Cs3RbK2Bi2 (P3m1)

Cs3RbK2Bi2 was derived from Cs3RbK2Sb2 (P3m1) by replacing Sb by Bi.

How was it computed?
VASP relaxed the cell in HSE06, with PBE PAW potentials (K_sv, Rb_sv, Cs_sv, Bi_d), a 450 eV cutoff, Gaussian smearing of 0.1 eV, 25% exact exchange screened at 0.2 1/Å, and energies, forces and stresses corrected to twice the k-points along each axis by r2SCAN's change. A copy was also relaxed with r2SCAN (VASP) and the machine-learned potential PET-MAD-S 1.6.

Computing times, on virtual CPUs of a shared Intel Xeon server
Method | k-points | One run
HSE06 (VASP) | 4×4×2 | 22 min on 16 CPUs
r2SCAN (VASP) | 7×7×3 | 6.3 min on 2 CPUs
HSEsol (VASP) | 4×4×2 | 6 min on 16 CPUs
PET-MAD-S 1.6 | n/a | under 1 s on 1 CPU
One run is the wall time to compute the 8-atom cell from scratch, at fixed geometry with those k-points, plus any analysis of its bands, orbitals and charges, which differs between methods. Semilocal runs correct the energies, forces and stresses of HSE06 (VASP) for a coarse k-mesh, and a single run's time leaves them out.

Spin-orbit coupling is left out of the properties listed below, though the crystal holds Bi. The HSE06 k-mesh is coarse, which can put its gap about 0.05 eV off.

Where are the atoms?
The crystal is trigonal (P3m1). Its primitive cell in fractional coordinates:
a, b, c = 6.367, 6.367, 12.105 Å; α, β, γ = 90°, 90°, 120°
K 0.6667 0.3333 0.1609
K 0.6667 0.3333 0.6759
Rb 0.3333 0.6667 0.8355
Bi 0 0 0.6712
Bi 0.3333 0.6667 0.1636
Cs 0 0 0.0006
Cs 0 0 0.332
Cs 0.3333 0.6667 0.504

What is known of its stability?
At 0 K, PET-MAD-S 1.6 finds no imaginary vibration in a supercell of 32 atoms.

What does the calculation predict?
Property | Method and value
Band gap (eV) | HSE06 gives 0.40, r2SCAN gives 0.31
Formation energy (eV/atom) | HSE06 gives −0.421, r2SCAN gives −0.513, PET-MAD-S 1.6 gives −0.524
Volume per atom (Å³) | HSE06 gives 53.12, r2SCAN gives 52.64, PET-MAD-S 1.6 gives 52.85
Bulk modulus (GPa) | PET-MAD-S 1.6 gives 9

In HSE06 the gap is indirect; the valence edge is mainly Bi p; the conduction edge is mainly Bi s and Cs s. Local-orbital WC in the program PySCF disagrees on the band gap, giving 0.00 eV. PBEsol+D3(BJ) in the program GPAW disagrees on the band gap, giving 0.00 eV.